Relaxed structures: ZnS

Shear strain was applied to ZnS between [1-100] and [0001]. The strain is the decrease of the right angle between them, in hundredths of a radian. Only the atoms relaxed in the strained cells.

ZnS (P63mc), +2.25% shear strain between [1-100] and [0001], relaxed in HSE06 (our DFT code):
{"group": "Cm", "cell": {"a": 6.641, "b": 3.834, "c": 6.279, "beta": 91.29}, "sites": [["S", "2a", 0.1658, 0.5, 0.3748], ["S", "2a", 0.3322, 0, 0.8748], ["Zn", "2a", 0.1676, 0.5, 0], ["Zn", "2a", 0.3344, 0, 0.5]]}

ZnS (P63mc), +2.25% shear strain between [1-100] and [0001], relaxed in PBEsol (GPAW):
{"group": "Cm", "cell": {"a": 6.549, "b": 3.781, "c": 6.206, "beta": 91.29}, "sites": [["S", "2a", 0.1657, 0.5, 0.3745], ["S", "2a", 0.3322, 0, 0.8745], ["Zn", "2a", 0.1676, 0.5, 0.0003], ["Zn", "2a", 0.3345, 0, 0.5003]]}

ZnS (P63mc), +2.25% shear strain between [1-100] and [0001], relaxed in r2SCAN (our DFT code):
{"group": "Cm", "cell": {"a": 6.593, "b": 3.806, "c": 6.246, "beta": 91.29}, "sites": [["S", "2a", 0.1658, 0.5, 0.3745], ["S", "2a", 0.3322, 0, 0.8745], ["Zn", "2a", 0.1676, 0.5, 0.0003], ["Zn", "2a", 0.3344, 0, 0.5003]]}

ZnS (P63mc), +2.25% shear strain between [1-100] and [0001], relaxed in vdW-DF3-opt2 (Quantum ESPRESSO):
{"group": "Cm", "cell": {"a": 6.586, "b": 3.802, "c": 6.253, "beta": 91.29}, "sites": [["S", "2a", 0.1657, 0.5, 0.3742], ["S", "2a", 0.3322, 0, 0.8742], ["Zn", "2a", 0.1676, 0.5, 0.0006], ["Zn", "2a", 0.3345, 0, 0.5006]]}

ZnS (P63mc), +2.25% shear strain between [1-100] and [0001], relaxed in HISS (our DFT code):
{"group": "Cm", "cell": {"a": 6.597, "b": 3.808, "c": 6.243, "beta": 91.29}, "sites": [["S", "2a", 0.1658, 0.5, 0.3747], ["S", "2a", 0.3322, 0, 0.8747], ["Zn", "2a", 0.1676, 0.5, 0.0001], ["Zn", "2a", 0.3344, 0, 0.5001]]}

ZnS (P63mc), +2.25% shear strain between [1-100] and [0001], relaxed in LDA (CP2K):
{"group": "Cm", "cell": {"a": 6.488, "b": 3.746, "c": 6.161, "beta": 91.29}, "sites": [["S", "2a", 0.1657, 0.5, 0.3742], ["S", "2a", 0.3322, 0, 0.8742], ["Zn", "2a", 0.1677, 0.5, 0.0006], ["Zn", "2a", 0.3345, 0, 0.5006]]}

ZnS (P63mc), +4.5% shear strain between [1-100] and [0001], relaxed in HSE06 (our DFT code):
{"group": "Cm", "cell": {"a": 6.642, "b": 3.834, "c": 6.281, "beta": 92.58}, "sites": [["S", "2a", 0.1651, 0.5, 0.3748], ["S", "2a", 0.331, 0, 0.8747], ["Zn", "2a", 0.1684, 0.5, 0.0001], ["Zn", "2a", 0.3356, 0, 0.5001]]}

ZnS (P63mc), +4.5% shear strain between [1-100] and [0001], relaxed in PBEsol (GPAW):
{"group": "Cm", "cell": {"a": 6.55, "b": 3.781, "c": 6.208, "beta": 92.58}, "sites": [["S", "2a", 0.165, 0.5, 0.3744], ["S", "2a", 0.3308, 0, 0.8744], ["Zn", "2a", 0.1684, 0.5, 0.0004], ["Zn", "2a", 0.3358, 0, 0.5004]]}

ZnS (P63mc), +4.5% shear strain between [1-100] and [0001], relaxed in r2SCAN (our DFT code):
{"group": "Cm", "cell": {"a": 6.594, "b": 3.806, "c": 6.247, "beta": 92.58}, "sites": [["S", "2a", 0.1651, 0.5, 0.3745], ["S", "2a", 0.3308, 0, 0.8744], ["Zn", "2a", 0.1684, 0.5, 0.0003], ["Zn", "2a", 0.3357, 0, 0.5004]]}

ZnS (P63mc), +4.5% shear strain between [1-100] and [0001], relaxed in vdW-DF3-opt2 (Quantum ESPRESSO):
{"group": "Cm", "cell": {"a": 6.587, "b": 3.802, "c": 6.254, "beta": 92.58}, "sites": [["S", "2a", 0.165, 0.5, 0.3742], ["S", "2a", 0.3307, 0, 0.8741], ["Zn", "2a", 0.1684, 0.5, 0.0006], ["Zn", "2a", 0.3358, 0, 0.5006]]}

ZnS (P63mc), +4.5% shear strain between [1-100] and [0001], relaxed in HISS (our DFT code):
{"group": "Cm", "cell": {"a": 6.598, "b": 3.808, "c": 6.244, "beta": 92.58}, "sites": [["S", "2a", 0.1651, 0.5, 0.3747], ["S", "2a", 0.331, 0, 0.8747], ["Zn", "2a", 0.1684, 0.5, 0.0001], ["Zn", "2a", 0.3356, 0, 0.5001]]}

ZnS (P63mc), +4.5% shear strain between [1-100] and [0001], relaxed in LDA (CP2K):
{"group": "Cm", "cell": {"a": 6.489, "b": 3.746, "c": 6.162, "beta": 92.58}, "sites": [["S", "2a", 0.165, 0.5, 0.3741], ["S", "2a", 0.3307, 0, 0.8741], ["Zn", "2a", 0.1684, 0.5, 0.0007], ["Zn", "2a", 0.3359, 0, 0.5007]]}

ZnS (P63mc), +6.75% shear strain between [1-100] and [0001], relaxed in HSE06 (our DFT code):
{"group": "Cm", "cell": {"a": 6.644, "b": 3.834, "c": 6.283, "beta": 93.87}, "sites": [["S", "2a", 0.1645, 0.5, 0.3747], ["S", "2a", 0.3295, 0, 0.8746], ["Zn", "2a", 0.1691, 0.5, 0.0001], ["Zn", "2a", 0.3368, 0, 0.5001]]}

ZnS (P63mc), +6.75% shear strain between [1-100] and [0001], relaxed in PBEsol (GPAW):
{"group": "Cm", "cell": {"a": 6.552, "b": 3.781, "c": 6.21, "beta": 93.87}, "sites": [["S", "2a", 0.1646, 0.5, 0.3744], ["S", "2a", 0.3291, 0, 0.8743], ["Zn", "2a", 0.169, 0.5, 0.0004], ["Zn", "2a", 0.3373, 0, 0.5005]]}

ZnS (P63mc), +6.75% shear strain between [1-100] and [0001], relaxed in r2SCAN (our DFT code):
{"group": "Cm", "cell": {"a": 6.596, "b": 3.806, "c": 6.249, "beta": 93.87}, "sites": [["S", "2a", 0.1646, 0.5, 0.3745], ["S", "2a", 0.3292, 0, 0.8743], ["Zn", "2a", 0.169, 0.5, 0.0004], ["Zn", "2a", 0.3371, 0, 0.5004]]}

ZnS (P63mc), +6.75% shear strain between [1-100] and [0001], relaxed in LDA (VASP):
{"group": "Cm", "cell": {"a": 6.488, "b": 3.744, "c": 6.156, "beta": 93.87}, "sites": [["S", "2a", 0.1647, 0.5, 0.3743], ["S", "2a", 0.3288, 0, 0.8741], ["Zn", "2a", 0.1688, 0.5, 0.0005], ["Zn", "2a", 0.3376, 0, 0.5007]]}

ZnS (P63mc), +6.75% shear strain between [1-100] and [0001], relaxed in vdW-DF3-opt2 (Quantum ESPRESSO):
{"group": "Cm", "cell": {"a": 6.59, "b": 3.802, "c": 6.256, "beta": 93.87}, "sites": [["S", "2a", 0.1646, 0.5, 0.3742], ["S", "2a", 0.3291, 0, 0.874], ["Zn", "2a", 0.169, 0.5, 0.0006], ["Zn", "2a", 0.3373, 0, 0.5008]]}

ZnS (P63mc), +6.75% shear strain between [1-100] and [0001], relaxed in HISS (our DFT code):
{"group": "Cm", "cell": {"a": 6.6, "b": 3.808, "c": 6.246, "beta": 93.87}, "sites": [["S", "2a", 0.1646, 0.5, 0.3747], ["S", "2a", 0.3294, 0, 0.8746], ["Zn", "2a", 0.1691, 0.5, 0.0001], ["Zn", "2a", 0.3369, 0, 0.5002]]}
